Relaxed structures: Ag2ClBr

Films of Ag2ClBr with (11-20) faces were cut to different thicknesses. Each has the bulk's composition, and bare surfaces. Indices refer to the conventional cell of the ordered crystal (R-3m). On the cubic axes of the simpler crystal in which Cl and Br aren't told apart, (11-20) is of the type {110}. The in-plane lattice was held at the bulk's, and all atoms relaxed.

Ag2ClBr (R-3m), relaxed in PBEsol (VASP):
{"group": "R-3m", "cell": {"a": 3.944, "c": 19.135}, "sites": [["Ag", "6c", 0, 0, 0.2465], ["Br", "3a", 0, 0, 0], ["Cl", "3b", 0, 0, 0.5]]}

The (11-20) surface of Ag2ClBr (R-3m), 3.9 Å film, relaxed in PBEsol (VASP):
8
Lattice="6.7731 -0.0004 0 -2.2966 6.4342 0 0 0 14.9721" pbc="T T F"
Br -1.148 3.217 5.855
Cl 3.387 0 6.615
Ag 0.789 1.602 7.175
Ag 3.688 4.832 7.175
Ag 4.836 1.615 7.797
Ag -0.36 4.819 7.797
Cl 2.238 3.217 8.357
Br 0 0 9.117

The (11-20) surface of Ag2ClBr (R-3m), 5.9 Å film, relaxed in PBEsol (VASP):
12
Lattice="6.7731 -0.0004 0 -2.2966 6.4342 0 0 0 16.9441" pbc="T T F"
Br -1.148 3.217 6.43
Cl 3.387 0 6.56
Ag 1.22 1.604 6.651
Ag 3.257 4.829 6.651
Br 0 0 8.472
Ag 4.492 1.643 8.472
Cl 2.238 3.217 8.472
Ag -0.015 4.791 8.472
Ag 1.22 1.604 10.293
Ag 3.257 4.829 10.293
Cl 3.387 0 10.384
Br -1.148 3.217 10.514

The (11-20) surface of Ag2ClBr (R-3m), 7.9 Å film, relaxed in PBEsol (VASP):
16
Lattice="6.7731 -0.0004 0 -2.2966 6.4342 0 0 0 18.9162" pbc="T T F"
Br -1.148 3.217 6.287
Cl 3.387 0 6.479
Ag 1.189 1.658 6.843
Ag 3.287 4.775 6.843
Ag 4.47 1.642 8.194
Ag 0.007 4.792 8.194
Br 0 0 8.596
Cl 2.238 3.217 8.635
Cl 3.387 0 10.282
Br -1.148 3.217 10.32
Ag 1.155 1.575 10.722
Ag 3.321 4.859 10.722
Ag 4.436 1.558 12.074
Ag 0.041 4.876 12.074
Cl 2.238 3.217 12.437
Br 0 0 12.63
